Relaxed structures: Ga3B3N5As

In Ga3B3N5As, every Ga atom was replaced by Al or In. Each began in the structure of Ga3B3N5As, and the atoms and the lattice relaxed within its symmetry.

Ga3B3N5As (P3m1), unstable to distortion according to a learned potential, relaxed in rev-vdW-DF2 (VASP):
{"group": "P3m1", "cell": {"a": 2.814, "c": 17.747}, "sites": [["As", "1a", 0, 0, 0.591], ["B", "1a", 0, 0, 0.0217], ["B", "1a", 0, 0, 0.2576], ["B", "1c", "2/3", "1/3", 0.1395], ["Ga", "1a", 0, 0, 0.7299], ["Ga", "1c", "2/3", "1/3", 0.3989], ["Ga", "1c", "2/3", "1/3", 0.8871], ["N", "1a", 0, 0, 0.1694], ["N", "1a", 0, 0, 0.9364], ["N", "1c", "2/3", "1/3", 0.0519], ["N", "1c", "2/3", "1/3", 0.2857], ["N", "1c", "2/3", "1/3", 0.781]]}

Al3B3N5As (P3m1), unstable to distortion according to a learned potential, relaxed in rev-vdW-DF2 (VASP):
{"group": "P3m1", "cell": {"a": 2.798, "c": 17.277}, "sites": [["Al", "1a", 0, 0, 0.7336], ["Al", "1c", "2/3", "1/3", 0.4024], ["Al", "1c", "2/3", "1/3", 0.8865], ["As", "1a", 0, 0, 0.5888], ["B", "1a", 0, 0, 0.0185], ["B", "1a", 0, 0, 0.2607], ["B", "1c", "2/3", "1/3", 0.1396], ["N", "1a", 0, 0, 0.1704], ["N", "1a", 0, 0, 0.9302], ["N", "1c", "2/3", "1/3", 0.0496], ["N", "1c", "2/3", "1/3", 0.2906], ["N", "1c", "2/3", "1/3", 0.779]]}

In3B3N5As (P3m1), unstable to distortion according to a learned potential, relaxed in rev-vdW-DF2 (VASP):
{"group": "P3m1", "cell": {"a": 2.935, "c": 18.699}, "sites": [["As", "1a", 0, 0, 0.5728], ["B", "1a", 0, 0, 0.0311], ["B", "1a", 0, 0, 0.2545], ["B", "1c", "2/3", "1/3", 0.1427], ["In", "1a", 0, 0, 0.714], ["In", "1c", "2/3", "1/3", 0.3999], ["In", "1c", "2/3", "1/3", 0.8896], ["N", "1a", 0, 0, 0.1717], ["N", "1a", 0, 0, 0.9522], ["N", "1c", "2/3", "1/3", 0.0607], ["N", "1c", "2/3", "1/3", 0.2809], ["N", "1c", "2/3", "1/3", 0.7799]]}

Al3B3N5As (P3m1), held on the lattice of Ga3B3N5As, relaxed in rev-vdW-DF2 (VASP):
{"group": "P3m1", "cell": {"a": 2.814, "c": 17.747}, "sites": [["Al", "1a", 0, 0, 0.7407], ["Al", "1c", "2/3", "1/3", 0.3934], ["Al", "1c", "2/3", "1/3", 0.8898], ["As", "1a", 0, 0, 0.599], ["B", "1a", 0, 0, 0.0184], ["B", "1a", 0, 0, 0.2549], ["B", "1c", "2/3", "1/3", 0.1366], ["N", "1a", 0, 0, 0.1668], ["N", "1a", 0, 0, 0.9323], ["N", "1c", "2/3", "1/3", 0.0489], ["N", "1c", "2/3", "1/3", 0.2842], ["N", "1c", "2/3", "1/3", 0.7848]]}
